Crystal record: HfZr2CN2 (C2/m)

The starting structure is that of ZrN (Fm-3m), with 1/3 of the Zr replaced by Hf and 1/3 of the N replaced by C in one ordered arrangement.

Quantum ESPRESSO relaxed the cell in PBEsol, with GBRV 1.5 ultrasoft PBEsol pseudopotentials, cutoffs of 45 Ry for the orbitals and 360 Ry for the density, and Gaussian smearing of 0.1 eV. A copy was also relaxed with the machine-learned potential PET-OMat-S.

Computing times, on virtual CPUs of a shared server
Method | k-points | One run
PBEsol (Quantum ESPRESSO) | 9×6×9 | 2.8 min on 16 CPUs
r2SCAN (VASP) | 9×6×9 | not given
PET-OMat-S | n/a | under 1 s on 1 CPU
One run is the wall time to compute the 12-atom cell from scratch, at fixed geometry with those k-points, plus any analysis of its bands, orbitals and charges, which differs between methods.

The density of states is a broadened average over interpolated bands, and can be 20% or more from the value at the Fermi level itself. The formation energy's elemental references include diamond-cubic C. The k-mesh alone can make changes of about 3% in the density of states, so its trend here is hardly resolved.

{"space_group": "C2/m (No. 12)", "abc_angstrom": [16.792, 3.236, 5.608], "angles": [90, 109.47, 90], "sites": [["C", "4i", 0.8354, 0, 0.0042], ["N", "2b", 0, 0.5, 0], ["N", "4i", 0.3363, 0, 0.4999], ["N", "2c", 0, 0, 0.5], ["Zr", "4i", 0.0838, 0, 0.2475], ["Zr", "4i", 0.7499, 0, 0.2485], ["Hf", "4i", 0.4158, 0, 0.2474]]}

Formation energy (eV/atom): PBEsol gives −1.673, PET-OMat-S gives −1.572
Volume per atom (Å³): PBEsol gives 11.97, PET-OMat-S gives 12.30
Bulk modulus (GPa): PET-OMat-S gives 233
Density of states within 0.4 eV of E_F (states/eV per atom): PBEsol gives 0.27

It has no band gap in PBEsol, and the states at the Fermi level are mainly Zr d and Hf d.

At 0 K, PET-OMat-S finds no imaginary vibration in a supercell of 24 atoms.